Relaxed structures: KNCO

In KNCO, every K atom was replaced by Li, Rb or Ag. Each began in the structure of KNCO, and the atoms and the lattice relaxed within its symmetry.

KNCO (R3m), relaxed in r2SCAN (our DFT code):
{"group": "R3m", "cell": {"a": 4.15, "c": 15.939}, "sites": [["C", "3a", 0, 0, 0.0014], ["K", "3a", 0, 0, 0.5037], ["N", "3a", 0, 0, 0.927], ["O", "3a", 0, 0, 0.0778]]}

KNCO (R3m), relaxed in optB88-vdW (CP2K):
{"group": "R3m", "cell": {"a": 4.102, "c": 16.098}, "sites": [["C", "3a", 0, 0, 0.0015], ["K", "3a", 0, 0, 0.5028], ["N", "3a", 0, 0, 0.927], ["O", "3a", 0, 0, 0.0787]]}

LiNCO (R3m), relaxed in r2SCAN (our DFT code):
{"group": "R3m", "cell": {"a": 3.236, "c": 14.249}, "sites": [["C", "3a", 0, 0, 0.0004], ["Li", "3a", 0, 0, 0.4909], ["N", "3a", 0, 0, 0.0834], ["O", "3a", 0, 0, 0.9153]]}

LiNCO (R3m), relaxed in vdW-DF2 (VASP):
{"group": "R3m", "cell": {"a": 3.277, "c": 14.4}, "sites": [["C", "3a", 0, 0, 0.9999], ["Li", "3a", 0, 0, 0.507], ["N", "3a", 0, 0, 0.9174], ["O", "3a", 0, 0, 0.0857]]}

LiNCO (R3m), relaxed in optB88-vdW (CP2K):
{"group": "R3m", "cell": {"a": 3.246, "c": 14.3}, "sites": [["C", "3a", 0, 0, 0], ["Li", "3a", 0, 0, 0.4929], ["N", "3a", 0, 0, 0.0837], ["O", "3a", 0, 0, 0.9135]]}

RbNCO (R3m), relaxed in r2SCAN (our DFT code):
{"group": "R3m", "cell": {"a": 4.426, "c": 16.269}, "sites": [["C", "3a", 0, 0, 0.9985], ["N", "3a", 0, 0, 0.0714], ["O", "3a", 0, 0, 0.9236], ["Rb", "3a", 0, 0, 0.4965]]}

RbNCO (R3m), relaxed in HSE06 (our DFT code):
{"group": "R3m", "cell": {"a": 4.467, "c": 16.35}, "sites": [["C", "3a", 0, 0, 0.9988], ["N", "3a", 0, 0, 0.0711], ["O", "3a", 0, 0, 0.9246], ["Rb", "3a", 0, 0, 0.4955]]}

RbNCO (R3m), relaxed in optB88-vdW (CP2K):
{"group": "R3m", "cell": {"a": 4.368, "c": 16.526}, "sites": [["C", "3a", 0, 0, 0.9984], ["N", "3a", 0, 0, 0.0711], ["O", "3a", 0, 0, 0.9232], ["Rb", "3a", 0, 0, 0.4973]]}

AgNCO (R3m), relaxed in r2SCAN (our DFT code):
{"group": "R3m", "cell": {"a": 3.661, "c": 15.394}, "sites": [["Ag", "3a", 0, 0, 0.5171], ["C", "3a", 0, 0, 0.9974], ["N", "3a", 0, 0, 0.9197], ["O", "3a", 0, 0, 0.0757]]}

AgNCO (R3m), relaxed in vdW-DF2 (VASP):
{"group": "R3m", "cell": {"a": 3.804, "c": 15.578}, "sites": [["Ag", "3a", 0, 0, 0.5156], ["C", "3a", 0, 0, 0.9976], ["N", "3a", 0, 0, 0.9205], ["O", "3a", 0, 0, 0.0763]]}

AgNCO (R3m), relaxed in optB88-vdW (CP2K):
{"group": "R3m", "cell": {"a": 3.697, "c": 15.445}, "sites": [["Ag", "3a", 0, 0, 0.5174], ["C", "3a", 0, 0, 0.9972], ["N", "3a", 0, 0, 0.9188], ["O", "3a", 0, 0, 0.0767]]}

RbNCO (R3m), held on the lattice of KNCO, relaxed in r2SCAN (our DFT code):
{"group": "R3m", "cell": {"a": 4.149, "c": 15.945}, "sites": [["C", "3a", 0, 0, 0.9979], ["N", "3a", 0, 0, 0.0721], ["O", "3a", 0, 0, 0.9218], ["Rb", "3a", 0, 0, 0.4982]]}

RbNCO (R3m), held on the lattice of KNCO, relaxed in PBEsol (our DFT code):
{"group": "R3m", "cell": {"a": 4.144, "c": 15.888}, "sites": [["C", "3a", 0, 0, 0.9981], ["N", "3a", 0, 0, 0.073], ["O", "3a", 0, 0, 0.9214], ["Rb", "3a", 0, 0, 0.4974]]}

RbNCO (R3m), held on the lattice of KNCO, relaxed in vdW-DF2 (VASP):
{"group": "R3m", "cell": {"a": 4.121, "c": 16.305}, "sites": [["C", "3a", 0, 0, 0.998], ["N", "3a", 0, 0, 0.0709], ["O", "3a", 0, 0, 0.9223], ["Rb", "3a", 0, 0, 0.4988]]}

RbNCO (R3m), held on the lattice of KNCO, relaxed in HSE06 (our DFT code):
{"group": "R3m", "cell": {"a": 4.205, "c": 15.989}, "sites": [["C", "3a", 0, 0, 0.9982], ["N", "3a", 0, 0, 0.0718], ["O", "3a", 0, 0, 0.9224], ["Rb", "3a", 0, 0, 0.4976]]}

RbNCO (R3m), held on the lattice of KNCO, relaxed in optB88-vdW (CP2K):
{"group": "R3m", "cell": {"a": 4.102, "c": 16.097}, "sites": [["C", "3a", 0, 0, 0.002], ["N", "3a", 0, 0, 0.9278], ["O", "3a", 0, 0, 0.0789], ["Rb", "3a", 0, 0, 0.5013]]}
